Relaxed structures: CoNi4Si10

A uniaxial stress strained CoNi4Si10 along [0001]. Positive strain is tensile. Indices refer to the conventional cell of the ordered crystal (R-3m). On the cubic axes of the simpler crystal in which Co and Ni aren't told apart, [0001] is of the type <111>. The atoms and the rest of the lattice relaxed, so that the only stress is the imposed one.

CoNi4Si10 (R-3m), relaxed in r2SCAN (VASP):
{"group": "R-3m", "cell": {"a": 3.787, "c": 46.386}, "sites": [["Co", "3a", 0, 0, 0], ["Ni", "6c", 0, 0, 0.2], ["Ni", "6c", 0, 0, 0.4001], ["Si", "6c", 0, 0, 0.0487], ["Si", "6c", 0, 0, 0.1499], ["Si", "6c", 0, 0, 0.2506], ["Si", "6c", 0, 0, 0.349], ["Si", "6c", 0, 0, 0.4498]]}

CoNi4Si10 (R-3m), -0.75% uniaxial strain along [0001], relaxed in r2SCAN (VASP):
{"group": "R-3m", "cell": {"a": 3.793, "c": 46.044}, "sites": [["Co", "3a", 0, 0, 0], ["Ni", "6c", 0, 0, 0.2], ["Ni", "6c", 0, 0, 0.4002], ["Si", "6c", 0, 0, 0.0489], ["Si", "6c", 0, 0, 0.1497], ["Si", "6c", 0, 0, 0.2507], ["Si", "6c", 0, 0, 0.3489], ["Si", "6c", 0, 0, 0.4499]]}

CoNi4Si10 (R-3m), -0.75% uniaxial strain along [0001], relaxed in PBEsol (VASP):
{"group": "R-3m", "cell": {"a": 3.799, "c": 46.107}, "sites": [["Co", "3a", 0, 0, 0], ["Ni", "6c", 0, 0, 0.2001], ["Ni", "6c", 0, 0, 0.4001], ["Si", "6c", 0, 0, 0.0489], ["Si", "6c", 0, 0, 0.1498], ["Si", "6c", 0, 0, 0.2507], ["Si", "6c", 0, 0, 0.3489], ["Si", "6c", 0, 0, 0.4499]]}

CoNi4Si10 (R-3m), -1.5% uniaxial strain along [0001], relaxed in r2SCAN (VASP):
{"group": "R-3m", "cell": {"a": 3.799, "c": 45.696}, "sites": [["Co", "3a", 0, 0, 0], ["Ni", "6c", 0, 0, 0.2], ["Ni", "6c", 0, 0, 0.4002], ["Si", "6c", 0, 0, 0.049], ["Si", "6c", 0, 0, 0.1496], ["Si", "6c", 0, 0, 0.2508], ["Si", "6c", 0, 0, 0.3488], ["Si", "6c", 0, 0, 0.4501]]}

CoNi4Si10 (R-3m), -1.5% uniaxial strain along [0001], relaxed in PBEsol (VASP):
{"group": "R-3m", "cell": {"a": 3.806, "c": 45.759}, "sites": [["Co", "3a", 0, 0, 0], ["Ni", "6c", 0, 0, 0.2001], ["Ni", "6c", 0, 0, 0.4001], ["Si", "6c", 0, 0, 0.0491], ["Si", "6c", 0, 0, 0.1496], ["Si", "6c", 0, 0, 0.2508], ["Si", "6c", 0, 0, 0.3487], ["Si", "6c", 0, 0, 0.4501]]}

CoNi4Si10 (R-3m), -2.25% uniaxial strain along [0001], relaxed in r2SCAN (VASP):
{"group": "R-3m", "cell": {"a": 3.806, "c": 45.348}, "sites": [["Co", "3a", 0, 0, 0], ["Ni", "6c", 0, 0, 0.2], ["Ni", "6c", 0, 0, 0.4001], ["Si", "6c", 0, 0, 0.0492], ["Si", "6c", 0, 0, 0.1495], ["Si", "6c", 0, 0, 0.2509], ["Si", "6c", 0, 0, 0.3487], ["Si", "6c", 0, 0, 0.4502]]}

CoNi4Si10 (R-3m), -2.25% uniaxial strain along [0001], relaxed in PBEsol (VASP):
{"group": "R-3m", "cell": {"a": 3.813, "c": 45.411}, "sites": [["Co", "3a", 0, 0, 0], ["Ni", "6c", 0, 0, 0.2001], ["Ni", "6c", 0, 0, 0.4001], ["Si", "6c", 0, 0, 0.0492], ["Si", "6c", 0, 0, 0.1495], ["Si", "6c", 0, 0, 0.2509], ["Si", "6c", 0, 0, 0.3486], ["Si", "6c", 0, 0, 0.4502]]}

CoNi4Si10 (R-3m), -2.25% uniaxial strain along [0001], other dimensions held, relaxed in r2SCAN (VASP):
{"group": "R-3m", "cell": {"a": 3.787, "c": 45.348}, "sites": [["Co", "3a", 0, 0, 0], ["Ni", "6c", 0, 0, 0.2], ["Ni", "6c", 0, 0, 0.4002], ["Si", "6c", 0, 0, 0.0491], ["Si", "6c", 0, 0, 0.1495], ["Si", "6c", 0, 0, 0.2509], ["Si", "6c", 0, 0, 0.3487], ["Si", "6c", 0, 0, 0.4502]]}

CoNi4Si10 (R-3m), -2.25% uniaxial strain along [0001], other dimensions held, relaxed in PBEsol (VASP):
{"group": "R-3m", "cell": {"a": 3.792, "c": 45.411}, "sites": [["Co", "3a", 0, 0, 0], ["Ni", "6c", 0, 0, 0.2001], ["Ni", "6c", 0, 0, 0.4001], ["Si", "6c", 0, 0, 0.0492], ["Si", "6c", 0, 0, 0.1496], ["Si", "6c", 0, 0, 0.2509], ["Si", "6c", 0, 0, 0.3487], ["Si", "6c", 0, 0, 0.4502]]}
